Trigonal TiWCO from first principles

This crystal was modelled from TiWCN (R3m; itself made from NbN by substitution) by replacing N by O.

How was it computed?
The geometry is from PBEsol (VASP, 520 eV cutoff) under symmetry constraints. Values from the machine-learned potential PET-MAD-S 1.6 and RPBE (our DFT code) follow a separate relaxation.

Computing times, on virtual CPUs of a shared Intel Xeon (Granite Rapids) server
Method | k-points | One run
PBEsol (VASP) | 13×13×13 | not given
RPBE (our DFT code) | 13×13×13 | 18 s on 1 CPU
r2SCAN (our DFT code) | 13×13×13 | 92 s on 1 CPU
PET-MAD-S 1.6 | n/a | under 1 s on 1 CPU
One run is the wall time to compute the 4-atom cell from scratch, at fixed geometry with those k-points, plus any analysis of its bands, orbitals and charges, which differs between methods.

The density of states is a broadened average over interpolated bands, and can be 20% or more from the value at the Fermi level itself. The formation energy's elemental references include diamond-cubic C. The Fermi velocity is from interpolated bands, which at times puts it 10 to 20% too low.

Where are the atoms?
Trigonal, R3m (No. 160, hexagonal axes), with a = 2.988 Å, c = 16.089 Å
C 3a (0, 0, 0.9962)
O 3a (0, 0, 0.5132)
Ti 3a (0, 0, 0.2573)
W 3a (0, 0, 0.7332)

What is known of its stability?
At 0 K, PET-MAD-S 1.6 finds it unstable against strain.

What does the calculation predict?
Formation energy (eV/atom): PBEsol gives −1.161, RPBE gives −0.988
Volume per atom (Å³): PBEsol gives 10.37, PET-MAD-S 1.6 gives 10.69, RPBE gives 11.00
Density of states at E_F (states/eV per atom): PBEsol gives 0.24, RPBE gives 0.26
Mean Fermi velocity (10⁵ m/s): PBEsol gives 6.1, RPBE gives 5.2

It has no band gap in PBEsol, and the states at the Fermi level are mainly W d and Ti d.